Relaxed structures: TaTi5C4Si2

In TaTi5C4Si2, every Ti atom was replaced by Al, V, Zr or Hf. Each began in the structure of TaTi5C4Si2, and the atoms and the lattice relaxed within its symmetry.

TaZr5C4Si2 (P-3m1), held on the lattice of TaTi5C4Si2, relaxed in LDA (VASP):
{"group": "P-3m1", "cell": {"a": 3.041, "c": 17.553}, "sites": [["C", "2d", "1/3", "2/3", 0.0691], ["C", "2d", "1/3", "2/3", 0.4246], ["Si", "2c", 0, 0, 0.2478], ["Ta", "1a", 0, 0, 0], ["Zr", "1b", 0, 0, 0.5], ["Zr", "2d", "1/3", "2/3", 0.6443], ["Zr", "2d", "1/3", "2/3", 0.8611]]}
